Relaxed structures: PdPtAs4

Films of PdPtAs4 with (001) faces were cut to different thicknesses. Each has the bulk's composition, and bare surfaces. The in-plane lattice was held at the bulk's, and all atoms relaxed.

The (001) surface of PdPtAs4 (P21/c), 6.0 Å film, relaxed in r2SCAN (VASP):
12
Lattice="6.0177 0 0 0 6.019 0 0 0 17.3995" pbc="T T F"
As 3.784 3.808 6.594
As 0.78 5.288 6.645
Pt 5.98 3.106 7.385
Pd 2.974 5.98 7.396
As 5.272 0.768 7.705
As 2.272 2.32 7.709
As 5.281 3.718 9.69
As 2.263 5.27 9.695
Pd 5.983 0.058 10.004
Pt 2.971 2.931 10.015
As 3.789 0.75 10.755
As 0.775 2.23 10.806

The (001) surface of PdPtAs4 (P21/c), 6.0 Å film, relaxed in PBEsol (VASP):
12
Lattice="5.9841 0 0 0 5.985 0 0 0 17.3995" pbc="T T F"
As 3.77 3.803 6.607
As 0.785 5.253 6.663
Pt 5.948 3.088 7.393
Pd 2.96 5.952 7.404
As 5.229 0.774 7.723
As 2.252 2.294 7.714
As 5.244 3.709 9.686
As 2.237 5.229 9.676
Pd 5.953 0.051 9.996
Pt 2.956 2.916 10.007
As 3.777 0.751 10.737
As 0.778 2.201 10.792

The (001) surface of PdPtAs4 (P21/c), 9.0 Å film, relaxed in r2SCAN (VASP):
18
Lattice="6.0177 0 0 0 6.019 0 0 0 20.393" pbc="T T F"
As 4.04 3.806 6.546
As 1.034 5.241 6.601
Pt 0.199 3.061 7.389
Pd 3.221 6.005 7.37
As 5.526 0.703 7.776
As 2.519 2.36 7.781
As 5.29 3.743 9.53
As 2.279 5.309 9.525
Pd 0 0.012 10.196
Pt 3.009 3.022 10.196
As 3.738 0.735 10.868
As 0.727 2.301 10.863
As 3.498 3.684 12.612
As 0.492 5.34 12.617
Pd 2.797 0.039 13.023
Pt 5.818 2.983 13.004
As 4.983 0.802 13.792
As 1.978 2.237 13.847

The (001) surface of PdPtAs4 (P21/c), 9.0 Å film, relaxed in PBEsol (VASP):
18
Lattice="5.9841 0 0 0 5.985 0 0 0 20.393" pbc="T T F"
As 4.124 3.82 6.583
As 1.143 5.197 6.636
Pd 3.301 0.002 7.403
Pt 0.295 3.036 7.42
As 5.581 0.706 7.803
As 2.594 2.337 7.793
As 5.255 3.734 9.523
As 2.255 5.272 9.51
Pd 0 0.012 10.196
Pt 2.992 3.005 10.196
As 3.729 0.737 10.883
As 0.729 2.275 10.87
As 3.39 3.672 12.6
As 0.403 5.303 12.59
Pd 2.683 0.023 12.99
Pt 5.689 2.973 12.973
As 4.841 0.813 13.757
As 1.86 2.189 13.81

The (001) surface of PdPtAs4 (P21/c), 12.0 Å film, relaxed in r2SCAN (VASP):
24
Lattice="6.0177 0 0 0 6.019 0 0 0 23.3864" pbc="T T F"
As 3.925 3.804 6.54
As 0.919 5.263 6.602
Pd 3.103 6.01 7.338
Pt 0.083 3.072 7.367
As 5.411 0.724 7.794
As 2.409 2.352 7.787
As 5.173 3.737 9.51
As 2.154 5.319 9.493
Pd 5.89 0.039 10.192
Pt 2.89 3.005 10.182
As 3.575 0.71 10.852
As 0.572 2.336 10.871
As 3.581 3.713 12.515
As 0.566 5.34 12.534
Pt 5.899 3.044 13.204
Pd 2.881 6.011 13.195
As 5.163 0.731 13.894
As 2.165 2.313 13.876
As 5.418 3.698 15.599
As 2.403 5.326 15.593
Pd 0.095 0.04 16.048
Pt 3.091 2.978 16.019
As 3.928 0.787 16.784
As 0.916 2.246 16.846

The (001) surface of PdPtAs4 (P21/c), 12.0 Å film, relaxed in PBEsol (VASP):
24
Lattice="5.9841 0 0 0 5.985 0 0 0 23.3864" pbc="T T F"
As 3.943 3.811 6.585
As 0.961 5.215 6.66
Pd 3.125 0.004 7.37
Pt 0.116 3.042 7.399
As 5.399 0.726 7.834
As 2.42 2.327 7.813
As 5.104 3.737 9.513
As 2.095 5.274 9.489
Pd 5.828 0.04 10.212
Pt 2.844 2.987 10.197
As 3.529 0.704 10.866
As 0.541 2.32 10.881
As 3.533 3.696 12.506
As 0.537 5.312 12.521
Pt 5.837 3.029 13.189
Pd 2.836 5.976 13.174
As 5.087 0.742 13.898
As 2.111 2.279 13.873
As 5.412 3.688 15.574
As 2.407 5.29 15.553
Pd 0.133 0.027 16.016
Pt 3.108 2.974 15.988
As 3.953 0.801 16.726
As 0.951 2.205 16.801
